Relaxed structures: CuInO2

Films of CuInO2 with (11-20) faces were cut to different thicknesses. Each has the bulk's composition, and bare surfaces. The in-plane lattice was held at the bulk's, and all atoms relaxed.

The (11-20) surface of CuInO2 (R-3m), 5.0 Å film, relaxed in PBE (VASP):
12
Lattice="6.1537 0 0 -1.8348 5.5231 0 0 0 16.3601" pbc="T T F"
O 3.541 2.012 6.523
O 0.778 3.511 6.523
In 3.077 0 6.596
Cu -0.917 2.762 6.62
Cu 0 0 8.18
O 1.697 0.643 8.18
In 2.159 2.762 8.18
O 2.622 4.881 8.18
Cu -0.917 2.762 9.741
In 3.077 0 9.764
O 3.541 2.012 9.837
O 0.778 3.511 9.837

The (11-20) surface of CuInO2 (R-3m), 6.7 Å film, relaxed in PBE (VASP):
16
Lattice="6.1537 0 0 -1.8348 5.5231 0 0 0 18.0402" pbc="T T F"
O 3.543 2.001 6.469
O 0.776 3.522 6.469
Cu -0.917 2.762 6.594
In 3.077 0 6.714
In 2.159 2.762 8.014
Cu 0 0 8.326
O 1.725 0.628 8.27
O 2.594 4.895 8.27
Cu -0.917 2.762 9.714
O 3.511 2.133 9.77
O 0.807 3.39 9.77
In 3.077 0 10.027
In 2.159 2.762 11.326
Cu 0 0 11.446
O 1.694 0.76 11.572
O 2.625 4.763 11.572

The (11-20) surface of CuInO2 (R-3m), 8.4 Å film, relaxed in PBE (VASP):
20
Lattice="6.1537 0 0 -1.8348 5.5231 0 0 0 19.7202" pbc="T T F"
O 3.54 2.014 6.505
O 0.779 3.509 6.505
In 3.077 0 6.633
Cu -0.917 2.762 6.602
In 2.159 2.762 8.107
O 1.723 0.616 8.211
O 2.596 4.907 8.211
Cu 0 0 8.261
In 3.077 0 9.86
O 3.471 2.171 9.86
Cu -0.917 2.762 9.86
O 0.848 3.352 9.86
Cu 0 0 11.459
O 1.723 0.616 11.51
O 2.596 4.907 11.51
In 2.159 2.762 11.613
In 3.077 0 13.087
Cu -0.917 2.762 13.119
O 3.54 2.014 13.215
O 0.779 3.509 13.215

The (11-20) surface of CuInO2 (R-3m), 10.1 Å film, relaxed in PBE (VASP):
24
Lattice="6.1537 0 0 -1.8348 5.5231 0 0 0 21.4003" pbc="T T F"
O 3.54 2.009 6.488
O 0.779 3.515 6.488
Cu -0.917 2.762 6.603
In 3.077 0 6.672
In 2.159 2.762 8.064
O 1.725 0.616 8.244
O 2.594 4.907 8.244
Cu 0 0 8.286
O 3.478 2.171 9.813
Cu -0.917 2.762 9.803
O 0.84 3.352 9.813
In 3.077 0 9.932
In 2.159 2.762 11.468
Cu 0 0 11.598
O 1.758 0.591 11.587
O 2.561 4.932 11.587
Cu -0.917 2.762 13.114
O 3.511 2.146 13.156
O 0.808 3.377 13.156
In 3.077 0 13.336
In 2.159 2.762 14.728
Cu 0 0 14.797
O 1.697 0.753 14.912
O 2.622 4.77 14.912
